Relaxed structures: Li2BC2

In Li2BC2, every Li atom was replaced by Cu, Pd, Ag or Au. Each began in the structure of Li2BC2, and the atoms and the lattice relaxed within its symmetry.

Li2BC2 (I4/mmm), unstable to distortion according to a learned potential, relaxed in PBEsol (GPAW):
{"group": "I4/mmm", "cell": {"a": 2.853, "c": 11.814}, "sites": [["B", "2a", 0, 0, 0], ["C", "4e", 0, 0, 0.1229], ["Li", "4e", 0, 0, 0.3144]]}

Cu2BC2 (I4/mmm), relaxed in PBE (VASP):
{"group": "I4/mmm", "cell": {"a": 2.872, "c": 11.975}, "sites": [["B", "2a", 0, 0, 0], ["C", "4e", 0, 0, 0.1216], ["Cu", "4e", 0, 0, 0.3398]]}

Cu2BC2 (I4/mmm), relaxed in PBEsol (SIESTA):
{"group": "I4/mmm", "cell": {"a": 2.855, "c": 11.546}, "sites": [["B", "2a", 0, 0, 0], ["C", "4e", 0, 0, 0.1274], ["Cu", "4e", 0, 0, 0.3296]]}

Pd2BC2 (I4/mmm), relaxed in PBEsol (SIESTA):
{"group": "I4/mmm", "cell": {"a": 2.849, "c": 13.473}, "sites": [["B", "2a", 0, 0, 0], ["C", "4e", 0, 0, 0.11], ["Pd", "4e", 0, 0, 0.3376]]}

Au2BC2 (I4/mmm), unstable to distortion according to a learned potential, relaxed in PBEsol (SIESTA) (doubtful: it relaxed to a cell whose proportions differ from the given one's by over 8%):
{"group": "I4/mmm", "cell": {"a": 3.096, "c": 13.23}, "sites": [["Au", "4e", 0, 0, 0.3615], ["B", "2a", 0, 0, 0], ["C", "4e", 0, 0, 0.1123]]}

Cu2BC2 (I4/mmm), held on the lattice of Li2BC2, relaxed in PBE (VASP):
{"group": "I4/mmm", "cell": {"a": 2.889, "c": 11.755}, "sites": [["B", "2a", 0, 0, 0], ["C", "4e", 0, 0, 0.1237], ["Cu", "4e", 0, 0, 0.3366]]}

Cu2BC2 (I4/mmm), held on the lattice of Li2BC2, relaxed in PBEsol (SIESTA):
{"group": "I4/mmm", "cell": {"a": 2.846, "c": 11.855}, "sites": [["B", "2a", 0, 0, 0], ["C", "4e", 0, 0, 0.1247], ["Cu", "4e", 0, 0, 0.3323]]}
